Relaxed structures: Al2PSb

Films of Al2PSb were cut with (010) or (110) faces. Each has the bulk's composition, and bare surfaces. Indices refer to the conventional cell of the ordered crystal (Pmc21). The in-plane lattice was held at the bulk's, and all atoms relaxed.

The (010) surface of Al2PSb (Pmc21), 14.2 Å film, relaxed in HSE06 (VASP):
16
Lattice="6.7394 0 0 0 4.0957 0 0 0 24.8041" pbc="T T F"
Sb 5.995 0 6.214
Al 3.588 0 7.145
P 2.46 2.048 7.709
Al 6.717 2.048 7.722
Al 3.458 2.048 9.91
P 5.85 2.048 9.957
Al 6.543 0 11.023
Sb 2.458 0 11.21
Sb 5.828 0 13.594
Al 3.174 0 13.781
P 2.48 2.048 14.847
Al 0.088 2.048 14.894
Al 3.347 2.048 17.082
P 5.83 2.048 17.095
Al 0.218 0 17.659
Sb 2.625 0 18.59

The (010) surface of Al2PSb (Pmc21), 14.2 Å film, relaxed in PBEsol (VASP):
16
Lattice="6.7345 0 0 0 4.0978 0 0 0 24.8041" pbc="T T F"
Sb 6.005 0 6.221
Al 3.603 0 7.188
P 2.45 2.049 7.702
Al 6.713 2.049 7.741
Al 3.451 2.049 9.898
P 5.841 2.049 9.967
Al 6.528 0 11.028
Sb 2.451 0 11.205
Sb 5.818 0 13.6
Al 3.161 0 13.777
P 2.474 2.049 14.837
Al 0.084 2.049 14.906
Al 3.346 2.049 17.063
P 5.818 2.049 17.102
Al 0.236 0 17.616
Sb 2.638 0 18.583

The (010) surface of Al2PSb (Pmc21), 14.2 Å film, relaxed in r2SCAN (VASP):
16
Lattice="6.7545 0 0 0 4.1021 0 0 0 24.8041" pbc="T T F"
Sb 6.003 0 6.22
Al 3.585 0 7.133
P 2.465 2.051 7.704
Al 6.738 2.051 7.724
Al 3.471 2.051 9.904
P 5.864 2.051 9.959
Al 6.561 0 11.023
Sb 2.465 0 11.206
Sb 5.842 0 13.599
Al 3.184 0 13.781
P 2.487 2.051 14.845
Al 0.094 2.051 14.9
Al 3.361 2.051 17.08
P 5.843 2.051 17.1
Al 0.207 0 17.671
Sb 2.626 0 18.584

The (110) surface of Al2PSb (Pmc21), 10.6 Å film, relaxed in HSE06 (VASP):
24
Lattice="6.7394 0 0 0 8.2046 0 0 0 21.4498" pbc="T T F"
Sb 2.618 6.142 6.169
P 2.571 2.055 6.551
Al 0.403 1.929 7.165
Al 0.274 6.348 7.182
Al 3.369 0.087 7.573
Sb 5.768 4.084 7.72
P 5.827 0.089 7.805
Al 3.057 4.019 7.782
Al 6.535 0.16 10.118
P 2.447 4.046 10.129
Sb 2.466 8.201 10.08
Al 0.05 3.96 10.218
Al 3.42 2.176 11.232
P 5.817 2.089 11.321
Al 3.165 5.975 11.331
Sb 5.836 6.139 11.37
P 2.457 6.047 13.645
Sb 2.399 2.052 13.73
Al 6.427 2.117 13.668
Al -0.001 6.049 13.877
Al 3.773 4.207 14.285
Al 3.644 7.992 14.268
P 5.94 4.08 14.898
Sb 5.988 8.198 15.281

The (110) surface of Al2PSb (Pmc21), 10.6 Å film, relaxed in PBEsol (VASP):
24
Lattice="6.7345 0 0 0 8.1995 0 0 0 21.4498" pbc="T T F"
Sb 2.632 6.134 6.161
P 2.586 2.057 6.536
Al 0.424 1.933 7.207
Al 0.302 6.355 7.228
Al 3.364 0.087 7.578
Sb 5.754 4.09 7.707
P 5.815 0.097 7.807
Al 3.041 4.015 7.793
Al 6.515 0.168 10.113
P 2.435 4.037 10.131
Sb 2.454 8.193 10.08
Al 0.04 3.958 10.206
Al 3.407 2.174 11.243
P 5.802 2.095 11.318
Al 3.148 5.964 11.336
Sb 5.821 6.138 11.369
P 2.447 6.034 13.643
Sb 2.387 2.041 13.743
Al 6.408 2.116 13.657
Al 6.731 6.044 13.872
Al 3.791 4.199 14.243
Al 3.669 7.976 14.222
P 5.953 4.074 14.914
Sb 6 8.197 15.289

The (110) surface of Al2PSb (Pmc21), 10.6 Å film, relaxed in r2SCAN (VASP):
24
Lattice="6.7545 0 0 0 8.2098 0 0 0 21.4498" pbc="T T F"
Sb 2.623 6.147 6.168
P 2.57 2.055 6.571
Al 0.395 1.933 7.15
Al 0.267 6.356 7.164
Al 3.384 0.087 7.576
Sb 5.78 4.091 7.711
P 5.841 0.092 7.795
Al 3.07 4.022 7.785
Al 6.555 0.163 10.11
P 2.452 4.049 10.135
Sb 2.473 8.204 10.086
Al 0.054 3.962 10.217
Al 3.431 2.178 11.233
P 5.83 2.09 11.315
Al 3.178 5.976 11.34
Sb 5.85 6.146 11.364
Sb 2.403 2.049 13.739
Al 6.447 2.118 13.665
P 2.464 6.047 13.655
Al 0.007 6.052 13.874
Al 3.772 4.207 14.3
Al 3.645 7.993 14.286
P 5.948 4.084 14.879
Sb 6 8.202 15.281
